Relaxed structures: Cd2SSe

One point defect at a time was put into Cd2SSe: Se vacancy (site 1 of 3); Cd vacancy (site 2 of 6); Cd vacancy (site 6 of 6). The perfect cell has 32 atoms. Its lattice was held, and the atoms relaxed.

Cd2SSe (Pmm2), relaxed in r2SCAN+rVV10:
{"group": "Pmm2", "cell": {"a": 4.226, "b": 8.46, "c": 11.934}, "sites": [["Cd", "1c", 0.5, 0, 0.2397], ["Cd", "1c", 0.5, 0, 0.7595], ["Cd", "1d", 0.5, 0.5, 0.2478], ["Cd", "1d", 0.5, 0.5, 0.7534], ["Cd", "2g", 0, 0.2435, 0.9937], ["Cd", "2g", 0, 0.2576, 0.5064], ["S", "1a", 0, 0, 0.1189], ["S", "1b", 0, 0.5, 0.6325], ["S", "2h", 0.5, 0.2513, 0.875], ["Se", "1a", 0, 0, 0.6301], ["Se", "1b", 0, 0.5, 0.1179], ["Se", "2h", 0.5, 0.2478, 0.375]]}

A neutral Se vacancy (site 1 of 3) in Cd2SSe (Pmm2), 32-atom cell, relaxed in r2SCAN:
31
Lattice="8.4964 0 0 0 8.4985 0 -4.2482 0 11.9937" pbc="T T T"
Se 4.249 4.326 1.307
S 4.249 0.037 1.406
S 0 0.031 1.485
Se 0 4.264 1.477
Cd 2.153 0.073 2.916
Cd 6.344 0.073 2.916
Cd 2.183 4.176 2.994
Cd 6.314 4.176 2.994
Se 2.091 6.387 4.511
Se 6.406 6.387 4.511
Se 2.284 2.079 4.667
Se 6.213 2.079 4.667
Cd 4.249 5.743 5.789
Cd 0 2.151 6.031
Cd 0 6.372 6.198
Cd 4.249 1.596 6.646
S 4.249 4.103 7.631
S 0 4.244 7.593
Se 0 0.056 7.671
Cd -2.543 0.165 8.798
Cd 2.544 0.165 8.798
Cd -2.112 4.326 9.065
Cd 2.113 4.326 9.065
S -2.164 2.153 10.445
S 2.164 2.153 10.445
S -2.201 6.549 10.358
S 2.201 6.549 10.358
Cd 0 6.565 11.739
Cd 0 2.073 11.831
Cd 4.249 2.099 11.935
Cd 4.249 6.459 11.929

A neutral Se vacancy (site 1 of 3) in Cd2SSe (Pmm2), 32-atom cell, relaxed in PBEsol:
31
Lattice="8.4161 0 0 0 8.4253 0 -4.208 0 11.8943" pbc="T T T"
Se 4.208 4.288 1.293
S 4.208 0.036 1.39
S 0 0.031 1.467
Se 0 4.226 1.471
Cd 2.132 0.073 2.886
Cd 6.285 0.073 2.886
Cd 2.167 4.139 2.977
Cd 6.249 4.139 2.977
Se 2.064 6.336 4.47
Se 6.352 6.336 4.47
Se 2.27 2.054 4.635
Se 6.147 2.054 4.635
Cd 4.208 5.701 5.74
Cd 0 2.125 5.981
Cd 0 6.317 6.153
Cd 4.208 1.585 6.599
S 0 4.202 7.526
Se 0 0.055 7.619
S 4.208 4.063 7.564
Cd -2.53 0.166 8.728
Cd 2.531 0.166 8.728
Cd -2.093 4.291 8.985
Cd 2.093 4.291 8.985
S -2.181 6.494 10.268
S 2.181 6.494 10.268
S -2.143 2.138 10.356
S 2.144 2.138 10.356
Cd 0 6.508 11.639
Cd 0 2.054 11.732
Cd 4.208 2.083 11.835
Cd 4.208 6.399 11.829

A neutral Se vacancy (site 1 of 3) in Cd2SSe (Pmm2), 32-atom cell, relaxed in r2SCAN+rVV10:
31
Lattice="8.4517 0 0 0 8.4597 0 -4.2258 0 11.9337" pbc="T T T"
Se 4.226 4.309 1.283
S 4.226 0.035 1.398
S 0 0.03 1.481
Se 0 4.242 1.479
Cd 2.143 0.078 2.902
Cd 6.31 0.078 2.902
Cd 2.183 4.166 2.983
Cd 6.27 4.166 2.983
Se 2.079 6.369 4.496
Se 6.373 6.369 4.496
Se 2.276 2.075 4.649
Se 6.176 2.075 4.649
Cd 4.226 5.739 5.783
Cd 0 2.137 6.01
Cd 0 6.353 6.181
Cd 4.226 1.583 6.597
S 4.226 4.072 7.593
S 0 4.224 7.559
Se 0 0.06 7.657
Cd -2.564 0.152 8.732
Cd 2.565 0.152 8.732
Cd -2.103 4.3 9.026
Cd 2.103 4.3 9.026
S -2.196 6.522 10.299
S 2.196 6.522 10.299
S -2.156 2.127 10.384
S 2.157 2.127 10.384
Cd 0 6.543 11.664
Cd 0 2.055 11.76
Cd 4.226 2.087 11.877
Cd 4.226 6.423 11.876

A neutral Cd vacancy (site 2 of 6) in Cd2SSe (Pmm2), 32-atom cell, relaxed in r2SCAN:
{"group": "Amm2", "cell": {"a": 8.498, "b": 8.496, "c": 23.987}, "sites": [["Cd", "2a", 0, 0, 0.1299], ["Cd", "2a", 0, 0, 0.3695], ["Cd", "2a", 0, 0, 0.633], ["Cd", "2a", 0, 0, 0.8687], ["Cd", "2b", 0.5, 0, 0.1245], ["Cd", "2b", 0.5, 0, 0.3742], ["Cd", "2b", 0.5, 0, 0.8736], ["Cd", "8f", 0.2426, 0.2431, 0.7443], ["Cd", "8f", 0.265, 0.2495, 0.0056], ["S", "4c", 0.2515, 0, 0.188], ["S", "4c", 0.2537, 0, 0.6858], ["S", "4d", 0, 0.2492, 0.3093], ["S", "4e", 0.5, 0.2496, 0.5675], ["Se", "4c", 0.2471, 0, 0.9376], ["Se", "4c", 0.2474, 0, 0.4383], ["Se", "4d", 0, 0.2486, 0.5648], ["Se", "4e", 0.5, 0.2493, 0.3088]]}

A neutral Cd vacancy (site 2 of 6) in Cd2SSe (Pmm2), 32-atom cell, relaxed in PBEsol:
{"group": "Amm2", "cell": {"a": 8.425, "b": 8.416, "c": 23.789}, "sites": [["Cd", "2a", 0, 0, 0.1299], ["Cd", "2a", 0, 0, 0.3692], ["Cd", "2a", 0, 0, 0.6345], ["Cd", "2a", 0, 0, 0.8688], ["Cd", "2b", 0.5, 0, 0.1238], ["Cd", "2b", 0.5, 0, 0.3743], ["Cd", "2b", 0.5, 0, 0.8736], ["Cd", "8f", 0.2422, 0.2423, 0.7439], ["Cd", "8f", 0.2658, 0.2494, 0.006], ["S", "4c", 0.252, 0, 0.1879], ["S", "4c", 0.2576, 0, 0.6848], ["S", "4d", 0, 0.2495, 0.3091], ["S", "4e", 0.5, 0.2464, 0.5684], ["Se", "4c", 0.2471, 0, 0.4383], ["Se", "4c", 0.2471, 0, 0.9379], ["Se", "4d", 0, 0.2475, 0.565], ["Se", "4e", 0.5, 0.2493, 0.3085]]}

A neutral Cd vacancy (site 2 of 6) in Cd2SSe (Pmm2), 32-atom cell, relaxed in r2SCAN+rVV10:
{"group": "Amm2", "cell": {"a": 8.46, "b": 8.452, "c": 23.867}, "sites": [["Cd", "2a", 0, 0, 0.13], ["Cd", "2a", 0, 0, 0.3685], ["Cd", "2a", 0, 0, 0.6344], ["Cd", "2a", 0, 0, 0.8692], ["Cd", "2b", 0.5, 0, 0.1239], ["Cd", "2b", 0.5, 0, 0.3742], ["Cd", "2b", 0.5, 0, 0.8741], ["Cd", "8f", 0.2432, 0.2413, 0.7436], ["Cd", "8f", 0.2662, 0.2493, 0.5063], ["S", "4c", 0.2519, 0, 0.188], ["S", "4c", 0.2597, 0, 0.6838], ["S", "4d", 0, 0.2494, 0.8087], ["S", "4e", 0.5, 0.2445, 0.5692], ["Se", "4c", 0.2466, 0, 0.438], ["Se", "4c", 0.2473, 0, 0.9385], ["Se", "4d", 0, 0.2477, 0.565], ["Se", "4e", 0.5, 0.2499, 0.3087]]}

A neutral Cd vacancy (site 6 of 6) in Cd2SSe (Pmm2), 32-atom cell, relaxed in r2SCAN:
{"group": "Amm2", "cell": {"a": 8.498, "b": 8.496, "c": 23.987}, "sites": [["Cd", "2a", 0, 0, 0.1284], ["Cd", "2a", 0, 0, 0.372], ["Cd", "2a", 0, 0, 0.632], ["Cd", "2a", 0, 0, 0.8699], ["Cd", "2b", 0.5, 0, 0.1258], ["Cd", "2b", 0.5, 0, 0.6271], ["Cd", "2b", 0.5, 0, 0.87], ["Cd", "8f", 0.2522, 0.2473, 0.25], ["Cd", "8f", 0.2592, 0.2406, 0.5001], ["S", "4c", 0.2511, 0, 0.1873], ["S", "4c", 0.2531, 0, 0.6898], ["S", "4d", 0, 0.249, 0.3096], ["S", "4e", 0.5, 0.2486, 0.5653], ["Se", "4c", 0.2502, 0, 0.9374], ["Se", "4c", 0.2655, 0, 0.4311], ["Se", "4d", 0, 0.2464, 0.5637], ["Se", "4e", 0.5, 0.23, 0.316]]}

A neutral Cd vacancy (site 6 of 6) in Cd2SSe (Pmm2), 32-atom cell, relaxed in PBEsol:
{"group": "Amm2", "cell": {"a": 8.425, "b": 8.416, "c": 23.789}, "sites": [["Cd", "2a", 0, 0, 0.1281], ["Cd", "2a", 0, 0, 0.373], ["Cd", "2a", 0, 0, 0.6324], ["Cd", "2a", 0, 0, 0.8698], ["Cd", "2b", 0.5, 0, 0.1258], ["Cd", "2b", 0.5, 0, 0.6273], ["Cd", "2b", 0.5, 0, 0.8691], ["Cd", "8f", 0.2532, 0.247, 0.2505], ["Cd", "8f", 0.2597, 0.2388, 0.4996], ["S", "4c", 0.251, 0, 0.1874], ["S", "4c", 0.2535, 0, 0.6903], ["S", "4d", 0, 0.2484, 0.3098], ["S", "4e", 0.5, 0.2483, 0.5652], ["Se", "4c", 0.2507, 0, 0.9373], ["Se", "4c", 0.2711, 0, 0.4294], ["Se", "4d", 0, 0.2455, 0.5633], ["Se", "4e", 0.5, 0.2251, 0.3174]]}

A neutral Cd vacancy (site 6 of 6) in Cd2SSe (Pmm2), 32-atom cell, relaxed in r2SCAN+rVV10:
{"group": "Amm2", "cell": {"a": 8.46, "b": 8.452, "c": 23.867}, "sites": [["Cd", "2a", 0, 0, 0.1278], ["Cd", "2a", 0, 0, 0.3726], ["Cd", "2a", 0, 0, 0.6327], ["Cd", "2a", 0, 0, 0.8698], ["Cd", "2b", 0.5, 0, 0.1256], ["Cd", "2b", 0.5, 0, 0.6273], ["Cd", "2b", 0.5, 0, 0.8694], ["Cd", "8f", 0.2533, 0.2465, 0.2505], ["Cd", "8f", 0.2596, 0.2391, 0.4996], ["S", "4c", 0.251, 0, 0.1872], ["S", "4c", 0.2538, 0, 0.6905], ["S", "4d", 0, 0.2486, 0.3096], ["S", "4e", 0.5, 0.2482, 0.5652], ["Se", "4c", 0.2504, 0, 0.9374], ["Se", "4c", 0.2697, 0, 0.4296], ["Se", "4d", 0, 0.2451, 0.5633], ["Se", "4e", 0.5, 0.2258, 0.3173]]}
